Relaxed structures: LaRuSi2

In LaRuSi2, every Ru atom was replaced by Mn or Pt. Each began in the structure of LaRuSi2, and the atoms and the lattice relaxed within its symmetry.

LaRuSi2 (Cmcm), relaxed in HSE12s (our DFT code):
{"group": "Cmcm", "cell": {"a": 4.293, "b": 16.956, "c": 4.153}, "sites": [["La", "4c", 0, 0.105, 0.75], ["Ru", "4c", 0, 0.2496, 0.25], ["Si", "4c", 0, 0.3113, 0.75], ["Si", "4c", 0, 0.4631, 0.75]]}

LaRuSi2 (Cmcm), relaxed in HSE06 (our DFT code):
{"group": "Cmcm", "cell": {"a": 4.296, "b": 16.976, "c": 4.158}, "sites": [["La", "4c", 0, 0.1049, 0.75], ["Ru", "4c", 0, 0.2496, 0.25], ["Si", "4c", 0, 0.312, 0.75], ["Si", "4c", 0, 0.4632, 0.75]]}

LaRuSi2 (Cmcm), relaxed in rev-vdW-DF2 (CP2K):
{"group": "Cmcm", "cell": {"a": 4.319, "b": 17.104, "c": 4.184}, "sites": [["La", "4c", 0, 0.1043, 0.25], ["Ru", "4c", 0, 0.2495, 0.75], ["Si", "4c", 0, 0.3138, 0.25], ["Si", "4c", 0, 0.4632, 0.25]]}

LaMnSi2 (Cmcm), spin-polarized, relaxed in PBEsol (our DFT code):
{"group": "Cmcm", "cell": {"a": 4.108, "b": 17.523, "c": 3.991}, "sites": [["La", "4c", 0, 0.1033, 0.75], ["Mn", "4c", 0, 0.2493, 0.25], ["Si", "4c", 0, 0.3194, 0.75], ["Si", "4c", 0, 0.4634, 0.75]]}

LaPtSi2 (Cmcm), unstable to distortion according to a learned potential, relaxed in PBEsol (our DFT code):
{"group": "Cmcm", "cell": {"a": 4.273, "b": 16.95, "c": 4.218}, "sites": [["La", "4c", 0, 0.1009, 0.25], ["Pt", "4c", 0, 0.2479, 0.75], ["Si", "4c", 0, 0.3222, 0.25], ["Si", "4c", 0, 0.4647, 0.25]]}

LaPtSi2 (Cmcm), unstable to distortion according to a learned potential, relaxed in r2SCAN (our DFT code):
{"group": "Cmcm", "cell": {"a": 4.343, "b": 16.975, "c": 4.262}, "sites": [["La", "4c", 0, 0.1014, 0.75], ["Pt", "4c", 0, 0.2482, 0.25], ["Si", "4c", 0, 0.3209, 0.75], ["Si", "4c", 0, 0.4646, 0.75]]}

LaPtSi2 (Cmcm), unstable to distortion according to a learned potential, relaxed in HSE12s (our DFT code):
{"group": "Cmcm", "cell": {"a": 4.338, "b": 16.929, "c": 4.238}, "sites": [["La", "4c", 0, 0.1014, 0.75], ["Pt", "4c", 0, 0.2481, 0.25], ["Si", "4c", 0, 0.3198, 0.75], ["Si", "4c", 0, 0.4636, 0.75]]}

LaPtSi2 (Cmcm), unstable to distortion according to a learned potential, relaxed in HSE06 (our DFT code):
{"group": "Cmcm", "cell": {"a": 4.335, "b": 16.948, "c": 4.241}, "sites": [["La", "4c", 0, 0.1015, 0.75], ["Pt", "4c", 0, 0.2481, 0.25], ["Si", "4c", 0, 0.3203, 0.75], ["Si", "4c", 0, 0.4639, 0.75]]}

LaPtSi2 (Cmcm), unstable to distortion according to a learned potential, relaxed in rev-vdW-DF2 (CP2K):
{"group": "Cmcm", "cell": {"a": 4.338, "b": 17.032, "c": 4.284}, "sites": [["La", "4c", 0, 0.1015, 0.75], ["Pt", "4c", 0, 0.2482, 0.25], ["Si", "4c", 0, 0.3218, 0.75], ["Si", "4c", 0, 0.4647, 0.75]]}
